Relaxed structures: GeS2

In GeS2, a fraction x of the Ge atoms was replaced by Sn. Every composition used one cell of 12 atoms with 4 of these sites, and the atoms and the lattice relaxed.

GeS2 (P42/nmc), relaxed in rVV10 (Quantum ESPRESSO):
{"group": "P4_2/nmc", "origin": 2, "cell": {"a": 3.528, "c": 10.87}, "sites": [["Ge", "2a", 0.25, 0.75, 0.25], ["S", "4d", 0.25, 0.25, 0.1182]]}

GeS2 (P42/nmc), relaxed in r2SCAN+D3(BJ)-ATM (our DFT code):
{"group": "P4_2/nmc", "origin": 2, "cell": {"a": 3.477, "c": 11.097}, "sites": [["Ge", "2a", 0.25, 0.75, 0.25], ["S", "4d", 0.25, 0.25, 0.1233]]}

SnGe3S8 (I-42m), relaxed in r2SCAN+D3(BJ)-ATM (our DFT code):
{"group": "I-42m", "cell": {"a": 5.015, "c": 22.248}, "sites": [["Ge", "2b", 0, 0, 0.5], ["Ge", "4d", 0, 0.5, 0.25], ["S", "8i", 0.2333, 0.2333, 0.4335], ["S", "8i", 0.2495, 0.2495, 0.1876], ["Sn", "2a", 0, 0, 0]]}

SnGeS4 (I41/a), relaxed in rVV10 (Quantum ESPRESSO):
{"group": "I4_1/a", "origin": 2, "cell": {"a": 5.199, "c": 21.724}, "sites": [["Ge", "4b", 0, 0.25, 0.625], ["S", "16f", 0.2319, 0.4843, 0.6934], ["Sn", "4a", 0, 0.25, 0.125]]}

SnGeS4 (I41/a), relaxed in r2SCAN+D3(BJ)-ATM (our DFT code):
{"group": "I4_1/a", "origin": 2, "cell": {"a": 5.12, "c": 22.253}, "sites": [["Ge", "4b", 0, 0.25, 0.625], ["S", "16f", 0.2326, 0.4841, 0.6905], ["Sn", "4a", 0, 0.25, 0.125]]}

Sn3GeS8 (I-42m), relaxed in r2SCAN+D3(BJ)-ATM (our DFT code):
{"group": "I-42m", "cell": {"a": 5.214, "c": 22.22}, "sites": [["Ge", "2b", 0, 0, 0.5], ["S", "8i", 0.2334, 0.2334, 0.5646], ["S", "8i", 0.249, 0.249, 0.8194], ["Sn", "2a", 0, 0, 0], ["Sn", "4d", 0, 0.5, 0.25]]}

SnS2 (P42/nmc), relaxed in PBE+D3(BJ) (our DFT code):
{"group": "P4_2/nmc", "origin": 2, "cell": {"a": 3.77, "c": 10.735}, "sites": [["S", "4d", 0.25, 0.25, 0.1072], ["Sn", "2a", 0.25, 0.75, 0.25]]}
